Relaxed structures: Sb2AsPO10

A uniaxial stress strained Sb2AsPO10 along [001]. Positive strain is tensile. Indices refer to the conventional cell of the ordered crystal (C2). The atoms and the rest of the lattice relaxed, so that the only stress is the imposed one.

Sb2AsPO10 (C2), +0.75% uniaxial strain along [001], relaxed in PBE (VASP):
{"group": "C2", "cell": {"a": 6.887, "b": 8.452, "c": 7.242, "beta": 115.68}, "sites": [["As", "2b", 0, 0.6752, 0.5], ["O", "2a", 0, 0.9117, 0], ["O", "2b", 0, 0.0874, 0.5], ["O", "4c", 0.0939, 0.2203, 0.8801], ["O", "4c", 0.1114, 0.7892, 0.3739], ["O", "4c", 0.182, 0.4316, 0.153], ["O", "4c", 0.1921, 0.5575, 0.6774], ["P", "2a", 0, 0.3246, 0], ["Sb", "4c", 0.0039, 0.0019, 0.754]]}

Sb2AsPO10 (C2), +1.5% uniaxial strain along [001], relaxed in PBE (VASP):
{"group": "C2", "cell": {"a": 6.902, "b": 8.436, "c": 7.296, "beta": 115.86}, "sites": [["As", "2b", 0, 0.6753, 0.5], ["O", "2a", 0, 0.9131, 0], ["O", "2b", 0, 0.0859, 0.5], ["O", "4c", 0.0931, 0.2208, 0.8802], ["O", "4c", 0.11, 0.7885, 0.3729], ["O", "4c", 0.1821, 0.432, 0.152], ["O", "4c", 0.1923, 0.5572, 0.6761], ["P", "2a", 0, 0.3248, 0], ["Sb", "4c", 0.004, 0.002, 0.7541]]}

Sb2AsPO10 (C2), +1.5% uniaxial strain along [001], other dimensions held, relaxed in PBE (VASP):
{"group": "C2", "cell": {"a": 6.89, "b": 8.468, "c": 7.296, "beta": 115.83}, "sites": [["As", "2b", 0, 0.6763, 0.5], ["O", "2a", 0, 0.9134, 0], ["O", "2b", 0, 0.0857, 0.5], ["O", "4c", 0.0937, 0.22, 0.8805], ["O", "4c", 0.1106, 0.7893, 0.3733], ["O", "4c", 0.1821, 0.4307, 0.1523], ["O", "4c", 0.1921, 0.5583, 0.6761], ["P", "2a", 0, 0.3238, 0], ["Sb", "4c", 0.0039, 0.002, 0.7541]]}
